Computed properties of MgNiPtZn (F-43m)

MgNiPtZn was modelled from MgIrPtZn (F-43m) by replacing Ir by Ni.

Method
We optimised the atoms and lattice with plane-wave r2SCAN in our DFT code, keeping the symmetry. For comparison we relaxed it with PBEsol (our DFT code).

Computing times, on virtual CPUs of a shared AMD EPYC server
Method | k-points | One run
r2SCAN (our DFT code) | 10×10×10 | 33 s on 1 CPU
PBEsol (our DFT code) | 10×10×10 | 18 s on 1 CPU
rMS-RPBEl (VASP) | 10×10×10 | not given
SCAN (VASP) | 10×10×10 | not given
HSE06 (our DFT code) | 8×8×8 | 60 s on 2 CPUs
N12-SX (VASP) | 8×8×8 | not given
PBEsol+DMFT (w2dynamics) | 18×18×18 | not given
One run is the wall time to compute the 4-atom cell from scratch, at fixed geometry with those k-points, plus any analysis of its bands, orbitals and charges, which differs between methods. N12-SX (VASP) takes its exact exchange from every second k-point along each axis. DMFT's k-points and times are for primitive cells, which can have fewer atoms, and one run covers its bands and all the iterations of its loop.

A machine-learned potential finds that this structure, once disturbed, distorts and gains at least 24 meV per atom. The properties listed below are for a state with no moment on Ni. The plasma energy is the unscreened one, from the bands' slopes on the Fermi surface, which was sampled on a fine grid of its own, and not on the k-mesh. It is not the plasmon's energy, which is shifted by transitions between bands. Among metals that have been measured, Drude fits to optical data mostly come within 10% of such values for simple and noble metals. They are up to about 40% lower for transition metals and their compounds, and lower still for strongly correlated ones. Spin-orbit coupling can matter with Pt: in tests on metals with 5d elements, it lowered the plasma energy by 5% typically and 17% at most. The product ρλ of resistivity and mean free path follows from the Fermi surface alone, which was sampled on a fine grid of its own, and not on the k-mesh. It assumes one mean free path λ for all electrons, and gives neither ρ nor λ by itself. The smaller it is, the less resistivity a thin film's or wire's surfaces add. As a guide to real films it is rough: among metals that have been measured, fits to resistivity against thickness match it for some, and are larger for most, at times tenfold. Spin-orbit coupling can matter with Pt: in tests on W and Pt, it raised ρλ by 10 to 25%. A review of the runs doubts the resistivity times mean free path, ρλ (mean over directions), Drude plasma energy (mean over directions) and formation energy from r2SCAN (our DFT code), rMS-RPBEl (VASP), SCAN (VASP) and HSE06 (our DFT code), as a missing or small moment may come from starting with too little spin, or none.

Structure
The crystal is cubic (F-43m). Its primitive cell in POSCAR format:
MgNiPtZn
1.0
0 3.0122 3.0122
3.0122 0 3.0122
3.0122 3.0122 0
Mg Zn Ni Pt
1 1 1 1
Direct
0 0 0
0.5 0.5 0.5
0.75 0.75 0.75
0.25 0.25 0.25

Properties
Formation energy (eV/atom): r2SCAN gives −0.475, PBEsol gives −0.438
Volume per atom (Å³): r2SCAN gives 13.66, PBEsol gives 13.54
Drude plasma energy (mean over directions), in eV: r2SCAN gives 6.12, PBEsol gives 6.09
Resistivity times mean free path, ρλ (mean over directions), in 10⁻¹⁶ Ω m²: r2SCAN gives 9.4, PBEsol gives 9.3

It has no band gap in r2SCAN. It has none in HSE06 or N12-SX either. Dynamical mean-field theory (PBEsol+DMFT in w2dynamics; U = 8.5 eV and J = 0.93 eV on Ni d) describes the paramagnet at 600 K. Such results depend on U and J. The paramagnet is a Fermi liquid. It has a mass enhancement of 1.3 and no large unscreened d moment.

Stability
At 0 K, PBEsol finds it unstable against strain.